Relaxed structures: Cu2GeS3

Biaxial strain was applied to Cu2GeS3 in the (010) plane. Positive strain is tensile. The atoms and the rest of the lattice relaxed, so that the only stress is the imposed one.

Cu2GeS3 (Cc), +0.5% biaxial strain in the (010) plane, relaxed in r2SCAN:
{"group": "Cc", "cell": {"a": 6.455, "b": 11.171, "c": 6.476, "beta": 109.05}, "sites": [["Cu", "4a", 0.4944, 0.2482, 0.0008], ["Cu", "4a", 0.4988, 0.4155, 0.4997], ["Ge", "4a", 0.4793, 0.0873, 0.4809], ["S", "4a", 0.1162, 0.0845, 0.3745], ["S", "4a", 0.1188, 0.2528, 0.8732], ["S", "4a", 0.12, 0.4174, 0.3662]]}

Cu2GeS3 (Cc), +0.5% biaxial strain in the (010) plane, relaxed in PBEsol:
{"group": "Cc", "cell": {"a": 6.415, "b": 11.08, "c": 6.45, "beta": 109.23}, "sites": [["Cu", "4a", 0.4935, 0.2476, 0.0003], ["Cu", "4a", 0.4997, 0.4163, 0.5004], ["Ge", "4a", 0.4799, 0.088, 0.4815], ["S", "4a", 0.1118, 0.0851, 0.3727], ["S", "4a", 0.1197, 0.25, 0.8708], ["S", "4a", 0.123, 0.4159, 0.3694]]}

Cu2GeS3 (Cc), +0.5% biaxial strain in the (010) plane, relaxed in HSE06:
{"group": "Cc", "cell": {"a": 6.494, "b": 11.287, "c": 6.482, "beta": 108.58}, "sites": [["Cu", "4a", 0.0057, 0.2519, 0.4985], ["Cu", "4a", 0.4982, 0.4135, 0.4995], ["Ge", "4a", 0.0227, 0.4139, 0.0206], ["S", "4a", 0.3791, 0.416, 0.1218], ["S", "4a", 0.3823, 0.2431, 0.6242], ["S", "4a", 0.3844, 0.0794, 0.1403]]}

Cu2GeS3 (Cc), +1% biaxial strain in the (010) plane, relaxed in r2SCAN:
{"group": "Cc", "cell": {"a": 6.487, "b": 11.132, "c": 6.508, "beta": 109.05}, "sites": [["Cu", "4a", 0.4937, 0.2486, 0.0015], ["Cu", "4a", 0.4984, 0.4157, 0.4999], ["Ge", "4a", 0.4792, 0.0872, 0.481], ["S", "4a", 0.1172, 0.0845, 0.374], ["S", "4a", 0.119, 0.2528, 0.8729], ["S", "4a", 0.1201, 0.4172, 0.3659]]}

Cu2GeS3 (Cc), +1% biaxial strain in the (010) plane, relaxed in PBEsol:
{"group": "Cc", "cell": {"a": 6.447, "b": 11.039, "c": 6.482, "beta": 109.23}, "sites": [["Cu", "4a", 0.4927, 0.248, 0.001], ["Cu", "4a", 0.4991, 0.4164, 0.5007], ["Ge", "4a", 0.4799, 0.0878, 0.4818], ["S", "4a", 0.1127, 0.0851, 0.3721], ["S", "4a", 0.1199, 0.25, 0.8705], ["S", "4a", 0.1232, 0.4156, 0.3693]]}

Cu2GeS3 (Cc), +1% biaxial strain in the (010) plane, relaxed in HSE06:
{"group": "Cc", "cell": {"a": 6.526, "b": 11.25, "c": 6.514, "beta": 108.58}, "sites": [["Cu", "4a", 0.002, 0.0863, 0.001], ["Cu", "4a", 0.4935, 0.2485, 0.0023], ["Ge", "4a", 0.4771, 0.0859, 0.4794], ["S", "4a", 0.1153, 0.4204, 0.359], ["S", "4a", 0.1178, 0.2569, 0.8756], ["S", "4a", 0.1219, 0.0841, 0.3778]]}

Cu2GeS3 (Cc), +1.5% biaxial strain in the (010) plane, relaxed in r2SCAN:
{"group": "Cc", "cell": {"a": 6.519, "b": 11.094, "c": 6.54, "beta": 109.05}, "sites": [["Cu", "4a", 0.4928, 0.2488, 0.002], ["Cu", "4a", 0.4982, 0.416, 0.5003], ["Ge", "4a", 0.4792, 0.0872, 0.4811], ["S", "4a", 0.1181, 0.0847, 0.3736], ["S", "4a", 0.119, 0.2526, 0.8725], ["S", "4a", 0.1203, 0.4171, 0.3656]]}

Cu2GeS3 (Cc), +1.5% biaxial strain in the (010) plane, relaxed in PBEsol:
{"group": "Cc", "cell": {"a": 6.479, "b": 10.999, "c": 6.514, "beta": 109.23}, "sites": [["Cu", "4a", 0.492, 0.2484, 0.0017], ["Cu", "4a", 0.4986, 0.4166, 0.5008], ["Ge", "4a", 0.4798, 0.0877, 0.482], ["S", "4a", 0.1135, 0.0851, 0.3715], ["S", "4a", 0.1202, 0.25, 0.8702], ["S", "4a", 0.1234, 0.4153, 0.3691]]}

Cu2GeS3 (Cc), +1.5% biaxial strain in the (010) plane, relaxed in HSE06:
{"group": "Cc", "cell": {"a": 6.558, "b": 11.215, "c": 6.546, "beta": 108.58}, "sites": [["Cu", "4a", 0.0024, 0.086, 0.0017], ["Cu", "4a", 0.4927, 0.2489, 0.0031], ["Ge", "4a", 0.4769, 0.0858, 0.4793], ["S", "4a", 0.1151, 0.4202, 0.3581], ["S", "4a", 0.1178, 0.2569, 0.8754], ["S", "4a", 0.1228, 0.0842, 0.3775]]}

Cu2GeS3 (Cc), +1.5% biaxial strain in the (010) plane, other dimensions held, relaxed in r2SCAN:
{"group": "Cc", "cell": {"a": 6.519, "b": 11.211, "c": 6.54, "beta": 109.05}, "sites": [["Cu", "4a", 0.4934, 0.2487, 0.0011], ["Cu", "4a", 0.4992, 0.4158, 0.4998], ["Ge", "4a", 0.4793, 0.0873, 0.481], ["S", "4a", 0.1177, 0.0846, 0.3743], ["S", "4a", 0.1182, 0.253, 0.8729], ["S", "4a", 0.1197, 0.4174, 0.366]]}

Cu2GeS3 (Cc), +1.5% biaxial strain in the (010) plane, other dimensions held, relaxed in PBEsol:
{"group": "Cc", "cell": {"a": 6.479, "b": 11.121, "c": 6.514, "beta": 109.23}, "sites": [["Cu", "4a", 0.4927, 0.2483, 0.0008], ["Cu", "4a", 0.4996, 0.4165, 0.5004], ["Ge", "4a", 0.48, 0.0879, 0.4818], ["S", "4a", 0.113, 0.085, 0.3722], ["S", "4a", 0.1195, 0.2502, 0.8706], ["S", "4a", 0.1229, 0.4156, 0.3695]]}

Cu2GeS3 (Cc), +1.5% biaxial strain in the (010) plane, other dimensions held, relaxed in HSE06:
{"group": "Cc", "cell": {"a": 6.558, "b": 11.327, "c": 6.546, "beta": 108.58}, "sites": [["Cu", "4a", 0.0037, 0.0864, 0.0013], ["Cu", "4a", 0.4932, 0.249, 0.0025], ["Ge", "4a", 0.4769, 0.0858, 0.4792], ["S", "4a", 0.1144, 0.4207, 0.3584], ["S", "4a", 0.117, 0.2575, 0.8758], ["S", "4a", 0.1225, 0.084, 0.378]]}
